Relaxed structures: In2Ga2Se3Te

The amount of Ge in strained In2Ga2Se3Te was varied, by putting it in place of one Ga atom (site 1 of 2) in cells of 32 and 16 atoms. In each cell the atoms and the lattice normal to the strained plane relaxed.

In2Ga2Se3Te (P3m1), under -3% of biaxial strain in the (0001) plane (on the ordered crystal's own axes), relaxed in PBE+D3(BJ) (GPAW):
{"group": "P3m1", "cell": {"a": 3.849, "c": 16.797}, "sites": [["Ga", "1a", 0, 0, 0.4235], ["Ga", "1b", "1/3", "2/3", 0.9104], ["In", "1a", 0, 0, 0.5792], ["In", "1b", "1/3", "2/3", 0.0654], ["Se", "1a", 0, 0, 0.8417], ["Se", "1c", "2/3", "1/3", 0.3545], ["Se", "1c", "2/3", "1/3", 0.6616], ["Te", "1a", 0, 0, 0.1636]]}

Ge substituting for Ga (site 1 of 2) in In2Ga2Se3Te (P3m1), under -3% of biaxial strain in the (0001) plane (on the ordered crystal's own axes), 12.5% Ge, spin-polarized, relaxed in PBE+D3(BJ) (GPAW):
{"group": "P3m1", "cell": {"a": 7.697, "c": 16.816}, "sites": [["Ga", "1b", "1/3", "2/3", 0.4237], ["Ga", "3d", 0.3328, 0.1664, 0.4237], ["Ga", "3d", 0.5016, 0.0032, 0.9108], ["Ge", "1a", 0, 0, 0.9051], ["In", "1a", 0, 0, 0.0696], ["In", "1b", "1/3", "2/3", 0.5792], ["In", "3d", 0.3332, 0.1666, 0.5791], ["In", "3d", 0.5059, 0.0118, 0.0654], ["Se", "1b", "1/3", "2/3", 0.8444], ["Se", "1c", "2/3", "1/3", 0.3552], ["Se", "1c", "2/3", "1/3", 0.6616], ["Se", "3d", 0.1666, 0.3332, 0.6618], ["Se", "3d", 0.1667, 0.3334, 0.3545], ["Se", "3d", 0.3424, 0.1712, 0.8381], ["Te", "1b", "1/3", "2/3", 0.1557], ["Te", "3d", 0.3348, 0.1674, 0.1683]]}

Ge substituting for Ga (site 1 of 2) in In2Ga2Se3Te (P3m1), under -3% of biaxial strain in the (0001) plane (on the ordered crystal's own axes), 25% Ge, relaxed in PBE+D3(BJ) (GPAW):
16
Lattice="-3.8485 0 0.0002 1.9243 -3.3329 -0.0002 -0.0013 0.0008 33.4598" pbc="T T T"
In -0.251 -2.358 1.098
Te -0.251 -0.136 2.766
Se -2.173 -1.248 5.975
Ga -0.249 -0.137 7.144
In -0.248 -0.138 9.757
Se -2.173 -1.249 11.136
Se -0.252 -0.136 14.04
Ge -0.251 -2.358 15.424
In -2.178 -1.245 17.626
Te -0.254 -2.356 19.505
Se -2.183 -1.243 22.642
Ga -0.259 -0.132 23.796
In -0.258 -0.132 26.411
Se -2.182 -1.243 27.804
Se -0.254 -0.135 30.806
Ga -0.253 -2.357 31.954
